Computed properties of Co5PtCu (I4mm)

This crystal was built from Co5NiCu (I4mm; itself made from Co by substitution) by replacing Ni by Pt.

The DFT code relaxed the cell in PBEsol, with the DFT code's soft PAW datasets, plane waves to 420 eV, Gaussian smearing of 0.1 eV. A copy was also relaxed with the machine-learned potential PET-OMat-S and r2SCAN.

Computing times, on virtual CPUs of a shared AMD EPYC server
Method | k-points | One run
PBEsol | 16×16×16 | 4.2 min on 2 CPUs
r2SCAN | 16×16×16 | 3.6 min on 2 CPUs
PET-OMat-S | n/a | under 1 s on 1 CPU
One run is the wall time to compute the 7-atom cell from scratch, at fixed geometry with those k-points, plus any analysis of its bands, orbitals and charges, which differs between methods.

The density of states is a broadened average over interpolated bands, and can be 20% or more from the value at the Fermi level itself. The spins were started parallel, and another order may lie lower.

Property | PBEsol | PET-OMat-S | r2SCAN
Formation energy (eV/atom) | 0.064 | 0.048 | 0.019
Spin moment per atom (μB) | 1.21 | n/a | 1.41
Volume per atom (Å³) | 11.34 | 11.80 | 11.77
Bulk modulus (GPa) | n/a | 178 | n/a
Density of states at E_F (states/eV per atom) | 1.01 | n/a | 0.68

It has no band gap in PBEsol, and the states at the Fermi level are mainly Co d.

At 0 K, PET-OMat-S finds no imaginary vibration at the zone centre. In PBEsol it is unstable against its elements.

The crystal is tetragonal (I4mm). Its primitive cell in JSON:
{"lattice_angstrom": [[0.0, -2.5748, 0.0], [-2.5748, 0.0, 0.0], [1.2874, -1.2874, -11.971]], "species": ["Co", "Co", "Co", "Co", "Co", "Pt", "Cu"], "fractional": [[0.434, 0.566, 0.132], [0.2764, 0.7236, 0.4472], [0.7103, 0.2897, 0.5794], [0.1414, 0.8586, 0.7173], [0.5763, 0.4237, 0.8473], [0.8566, 0.1434, 0.2868], [0.005, 0.995, 0.99]]}